Relaxed structures: GeSiO4

One point defect at a time was put into strained GeSiO4: H interstitial; Cu interstitial. The perfect cell has 30 atoms. Its lattice was held, and the atoms relaxed.

GeSiO4 (I-4), under -2% of biaxial strain in the (001) plane, relaxed in PBEsol (VASP):
{"group": "I-4", "cell": {"a": 4.874, "c": 7.565}, "sites": [["Ge", "2d", 0, 0.5, 0.75], ["O", "8g", 0.14, 0.2399, 0.8798], ["Si", "2a", 0, 0, 0]]}

A neutral H interstitial in GeSiO4 (I-4), under -2% of biaxial strain in the (001) plane, 30-atom cell, relaxed in PBEsol (VASP):
31
Lattice="0 0 -7.5649 2.437 7.3111 -3.7825 7.3111 -2.437 3.7825" pbc="T T T"
Ge 2.546 4.817 -9.451
O 3.923 5.491 -8.494
Si 5.009 4.849 -7.491
H 7.763 3.999 -7.125
O 8.704 4.103 -6.81
O 0.668 1.299 -6.692
O 4.318 3.627 -6.67
O 5.602 5.961 -6.452
Ge 4.949 2.372 -5.643
O 3.659 1.683 -4.703
O 6.273 3.049 -4.733
O 1.344 3.105 -4.608
O 3.54 6.689 -4.616
O 8.634 1.691 -4.514
Si 7.238 -2.184 -3.9
Si 2.509 2.343 -3.742
Si 7.423 2.443 -3.738
O 1.754 1.131 -2.948
O 8.058 3.699 -2.903
O 6.679 1.401 -2.722
O 3.244 3.387 -2.738
Ge 7.369 4.995 -1.979
Ge 2.416 -0.026 -1.83
Ge 7.351 0.072 -1.818
O 6.035 -0.663 -0.936
O 3.684 0.745 -0.907
O 6.36 4.283 -0.71
Si 4.857 0.022 -0.039
O 4.1 -1.161 0.812
O 5.601 1.116 0.905
O 6.249 -1.457 2.587

A neutral Cu interstitial in GeSiO4 (I-4), under -2% of biaxial strain in the (001) plane, 30-atom cell, relaxed in PBEsol (VASP):
{"group": "C2", "cell": {"a": 15.413, "b": 7.565, "c": 10.899, "beta": 135.0}, "sites": [["Cu", "2a", 0, 0.148, 0], ["Ge", "2a", 0, 0.647, 0], ["Ge", "4c", 0.103, 0.1448, 0.4029], ["Ge", "4c", 0.2001, 0.6489, 0.8031], ["O", "4c", 0.0082, 0.7777, 0.1407], ["O", "4c", 0.0297, 0.0139, 0.7218], ["O", "4c", 0.0694, 0.5142, 0.6749], ["O", "4c", 0.0949, 0.264, 0.2519], ["O", "4c", 0.1055, 0.2794, 0.5361], ["O", "4c", 0.1325, 0.5163, 0.1243], ["O", "4c", 0.1573, 0.0296, 0.0623], ["O", "4c", 0.1921, 0.7799, 0.6624], ["O", "4c", 0.2047, 0.779, 0.9418], ["O", "4c", 0.2372, 0.0147, 0.5324], ["Si", "2b", 0, 0.3968, 0.5], ["Si", "4c", 0.0961, 0.8976, 0.8952], ["Si", "4c", 0.2009, 0.3962, 0.2969]]}
